Computed properties of Ti3Pt3Sn2Si (P3m1)

This crystal was built from Ti3Pt3Ge2Si (P3m1; itself made from TiPtGe by substitution) by replacing Ge by Sn.

How was it computed?
r2SCAN: meta-GGA DFT (our DFT code), gave the structure
HSE06: hybrid DFT (our DFT code), at the r2SCAN geometry

Computing times, on virtual CPUs of a shared AMD EPYC server
Method | k-points | One run
r2SCAN (our DFT code) | 7×7×3 | 55 s on 1 CPU
SCAN+rVV10 (VASP) | 7×7×3 | not given
MS2 (VASP) | 7×7×3 | not given
HSE06 (our DFT code) | 4×4×2 | 85 s on 1 CPU
DD-RSH-CAM (VASP) | 4×4×2 | not given
One run is the wall time to compute the 9-atom cell from scratch, at fixed geometry with those k-points, plus any analysis of its bands, orbitals and charges, which differs between methods. One run of DD-RSH-CAM (VASP) leaves out the run for its permittivity.

Spin-orbit coupling is left out of the properties listed below, though the crystal holds Pt. For the thermal conductivity, force constants were fitted to randomly displaced supercells, with k-meshes of their own, for the phonons' Boltzmann equation with three-phonon, four-phonon and isotope scattering. The crystal is perfect, ordered and at its 0 K volume, and conduction and scattering by electrons are left out. With r2SCAN or PBEsol, half of about 90 measured crystals came within a fifth and nine in ten within a factor of 2, not counting the softest and most anharmonic, for which no value is given. A random alloy can conduct several times less than an ordered one, and tens of times less if its masses differ widely. A learned potential lacks long-range dipole forces, and is typically 10 to 25% from DFT.

Where are the atoms?
Trigonal, P3m1 (No. 156), with a = 4.293 Å, c = 10.593 Å
Si 1c (2/3, 1/3, 0.8331)
Ti 1a (0, 0, 0.9901), 1c (2/3, 1/3, 0.3357), 1b (1/3, 2/3, 0.6728)
Sn 1b (1/3, 2/3, 0.1611), 1a (0, 0, 0.5024)
Pt 1a (0, 0, 0.2498), 1c (2/3, 1/3, 0.5978), 1b (1/3, 2/3, 0.9072)

What does the calculation predict?
Method | Band gap (eV) | Formation energy (eV/atom) | Volume per atom (Å³) | Mean lattice thermal conductivity at 300 K (W/(m K))
r2SCAN | 0.95 | −0.960 | 18.78 | 12.7
HSE06 | 1.35 | n/a | n/a | n/a

In r2SCAN the gap is indirect; the valence edge is mainly Ti d; the conduction edge is mainly Ti d.

What is known of its stability?
At 0 K, r2SCAN finds no imaginary vibration at the zone centre.